Relaxed structures: AgH4WNTe4

In AgH4WNTe4, every Ag atom was replaced by Cu or Au. Each began in the structure of AgH4WNTe4, and the atoms and the lattice relaxed within its symmetry.

AgH4WNTe4 (I-4), relaxed in LDA (SIESTA):
{"group": "I-4", "cell": {"a": 8.535, "c": 5.952}, "sites": [["Ag", "2a", 0, 0, 0], ["H", "8g", 0.0225, 0.3998, 0.649], ["N", "2d", 0, 0.5, 0.75], ["Te", "8g", 0.1264, 0.7768, 0.2794], ["W", "2b", 0, 0, 0.5]]}

CuH4WNTe4 (I-4), relaxed in rev-vdW-DF2 (VASP):
{"group": "I-4", "cell": {"a": 8.888, "c": 5.726}, "sites": [["Cu", "2a", 0, 0, 0], ["H", "8g", 0.002, 0.4042, 0.6455], ["N", "2d", 0, 0.5, 0.75], ["Te", "8g", 0.1119, 0.7857, 0.2557], ["W", "2b", 0, 0, 0.5]]}

CuH4WNTe4 (I-4), relaxed in r2SCAN+D3(BJ) (VASP):
{"group": "I-4", "cell": {"a": 8.9, "c": 5.731}, "sites": [["Cu", "2a", 0, 0, 0], ["H", "8g", 0.0013, 0.4053, 0.6468], ["N", "2d", 0, 0.5, 0.75], ["Te", "8g", 0.1111, 0.789, 0.255], ["W", "2b", 0, 0, 0.5]]}

CuH4WNTe4 (I-4), relaxed in SCAN+rVV10 (VASP):
{"group": "I-4", "cell": {"a": 8.906, "c": 5.689}, "sites": [["Cu", "2a", 0, 0, 0], ["H", "8g", 0.0002, 0.5947, 0.6459], ["N", "2d", 0, 0.5, 0.75], ["Te", "8g", 0.1106, 0.7898, 0.2534], ["W", "2b", 0, 0, 0.5]]}

CuH4WNTe4 (I-4), relaxed in LDA (SIESTA):
{"group": "I-4", "cell": {"a": 8.633, "c": 5.581}, "sites": [["Cu", "2a", 0, 0, 0], ["H", "8g", 0.0087, 0.6003, 0.6403], ["N", "2d", 0, 0.5, 0.75], ["Te", "8g", 0.1141, 0.7785, 0.2562], ["W", "2b", 0, 0, 0.5]]}

AuH4WNTe4 (I-4), relaxed in rev-vdW-DF2 (VASP):
{"group": "I-4", "cell": {"a": 8.841, "c": 5.94}, "sites": [["Au", "2a", 0, 0, 0], ["H", "8g", 0.0305, 0.4082, 0.6503], ["N", "2d", 0, 0.5, 0.75], ["Te", "8g", 0.1224, 0.7822, 0.2756], ["W", "2b", 0, 0, 0.5]]}

AuH4WNTe4 (I-4), relaxed in r2SCAN+D3(BJ) (VASP):
{"group": "I-4", "cell": {"a": 8.862, "c": 5.943}, "sites": [["Au", "2a", 0, 0, 0], ["H", "8g", 0.0326, 0.4102, 0.6514], ["N", "2d", 0, 0.5, 0.75], ["Te", "8g", 0.1213, 0.7857, 0.2748], ["W", "2b", 0, 0, 0.5]]}

AuH4WNTe4 (I-4), relaxed in SCAN+rVV10 (VASP):
{"group": "I-4", "cell": {"a": 8.882, "c": 5.853}, "sites": [["Au", "2a", 0, 0, 0], ["H", "8g", 0.0294, 0.4093, 0.6497], ["N", "2d", 0, 0.5, 0.75], ["Te", "8g", 0.1213, 0.7874, 0.2703], ["W", "2b", 0, 0, 0.5]]}

AuH4WNTe4 (I-4), relaxed in LDA (SIESTA):
{"group": "I-4", "cell": {"a": 8.556, "c": 5.856}, "sites": [["Au", "2a", 0, 0, 0], ["H", "8g", 0.0222, 0.4002, 0.6471], ["N", "2d", 0, 0.5, 0.75], ["Te", "8g", 0.1268, 0.7752, 0.2782], ["W", "2b", 0, 0, 0.5]]}

AuH4WNTe4 (I-4), held on the lattice of AgH4WNTe4, relaxed in HSE06+D3 (VASP):
{"group": "I-4", "cell": {"a": 8.831, "c": 6.12}, "sites": [["Au", "2a", 0, 0, 0], ["H", "8g", 0.034, 0.4104, 0.655], ["N", "2d", 0, 0.5, 0.75], ["Te", "8g", 0.1222, 0.7893, 0.2773], ["W", "2b", 0, 0, 0.5]]}

AuH4WNTe4 (I-4), held on the lattice of AgH4WNTe4, relaxed in rev-vdW-DF2 (VASP):
{"group": "I-4", "cell": {"a": 8.814, "c": 6.072}, "sites": [["Au", "2a", 0, 0, 0], ["H", "8g", 0.0369, 0.41, 0.653], ["N", "2d", 0, 0.5, 0.75], ["Te", "8g", 0.1244, 0.7847, 0.2759], ["W", "2b", 0, 0, 0.5]]}

AuH4WNTe4 (I-4), held on the lattice of AgH4WNTe4, relaxed in r2SCAN+D3(BJ) (VASP):
{"group": "I-4", "cell": {"a": 8.829, "c": 6.099}, "sites": [["Au", "2a", 0, 0, 0], ["H", "8g", 0.0357, 0.4108, 0.6543], ["N", "2d", 0, 0.5, 0.75], ["Te", "8g", 0.1233, 0.7883, 0.2752], ["W", "2b", 0, 0, 0.5]]}

AuH4WNTe4 (I-4), held on the lattice of AgH4WNTe4, relaxed in LDA (SIESTA):
{"group": "I-4", "cell": {"a": 8.531, "c": 5.953}, "sites": [["Au", "2a", 0, 0, 0], ["H", "8g", 0.0315, 0.402, 0.6496], ["N", "2d", 0, 0.5, 0.75], ["Te", "8g", 0.1287, 0.7772, 0.2782], ["W", "2b", 0, 0, 0.5]]}
